Relaxed structures: ThNI

Sheets with different numbers of (001) layers were taken from layered ThNI, stacked as in the bulk. Each sheet stands free in vacuum, and its atoms and in-plane lattice relaxed.

ThNI (P4/nmm), relaxed in r2SCAN+D3(BJ):
{"group": "P4/nmm", "origin": 2, "cell": {"a": 4.108, "c": 9.315}, "sites": [["I", "2c", 0.25, 0.25, 0.3345], ["N", "2a", 0.25, 0.75, 0], ["Th", "2c", 0.25, 0.25, 0.8779]]}

ThNI (P4/nmm), relaxed in rVV10:
{"group": "P4/nmm", "origin": 2, "cell": {"a": 4.15, "c": 9.269}, "sites": [["I", "2c", 0.25, 0.25, 0.3404], ["N", "2a", 0.25, 0.75, 0], ["Th", "2c", 0.25, 0.25, 0.876]]}

A sheet of ThNI (P4/nmm), 1 layer, relaxed in r2SCAN+D3(BJ):
6
Lattice="4.1026 0 0 0 4.1026 0 0 0 19.3101" pbc="T T F"
I 2.051 0 6.512
Th 0 2.051 8.515
N 0 0 9.655
N 2.051 2.051 9.655
Th 2.051 0 10.795
I 0 2.051 12.798

A sheet of ThNI (P4/nmm), 1 layer, relaxed in rVV10:
6
Lattice="4.1393 0 0 0 4.1393 0 0 0 19.3101" pbc="T T F"
I 2.07 0 6.469
Th 0 2.07 8.501
N 0 0 9.655
N 2.07 2.07 9.655
Th 2.07 0 10.809
I 0 2.07 12.841

A sheet of ThNI (P4/nmm), 2 layers, relaxed in r2SCAN+D3(BJ):
12
Lattice="4.105 0 0 0 4.105 0 0 0 28.5792" pbc="T T F"
I 2.053 0 6.478
Th 0 2.053 8.48
N 0 0 9.619
N 2.053 2.053 9.619
Th 2.053 0 10.757
I 0 2.053 12.739
I 2.053 0 15.84
Th 0 2.053 17.822
N 0 0 18.961
N 2.053 2.053 18.961
Th 2.053 0 20.099
I 0 2.053 22.101

A sheet of ThNI (P4/nmm), 2 layers, relaxed in rVV10:
12
Lattice="4.1447 0 0 0 4.1447 0 0 0 28.5792" pbc="T T F"
I 2.072 0 6.474
Th 0 2.072 8.502
N 0 0 9.653
N 2.072 2.072 9.653
Th 2.072 0 10.805
I 0 2.072 12.811
I 2.072 0 15.768
Th 0 2.072 17.774
N 0 0 18.926
N 2.072 2.072 18.926
Th 2.072 0 20.077
I 0 2.072 22.105

A sheet of ThNI (P4/nmm), 3 layers, relaxed in r2SCAN+D3(BJ):
18
Lattice="4.1067 0 0 0 4.1067 0 0 0 37.8483" pbc="T T F"
I 2.053 0 6.483
Th 0 2.053 8.481
N 0 0 9.618
N 2.053 2.053 9.618
Th 2.053 0 10.756
I 0 2.053 12.735
I 2.053 0 15.809
Th 0 2.053 17.787
N 0 0 18.924
N 2.053 2.053 18.924
Th 2.053 0 20.061
I 0 2.053 22.039
I 2.053 0 25.114
Th 0 2.053 27.092
N 0 0 28.23
N 2.053 2.053 28.23
Th 2.053 0 29.368
I 0 2.053 31.366

A sheet of ThNI (P4/nmm), 3 layers, relaxed in rVV10:
18
Lattice="4.148 0 0 0 4.148 0 0 0 37.8483" pbc="T T F"
I 2.074 0 6.527
Th 0 2.074 8.552
N 0 0 9.702
N 2.074 2.074 9.702
Th 2.074 0 10.852
I 0 2.074 12.852
I 2.074 0 15.776
Th 0 2.074 17.774
N 0 0 18.924
N 2.074 2.074 18.924
Th 2.074 0 20.074
I 0 2.074 22.073
I 2.074 0 24.996
Th 0 2.074 26.996
N 0 0 28.147
N 2.074 2.074 28.147
Th 2.074 0 29.297
I 0 2.074 31.321
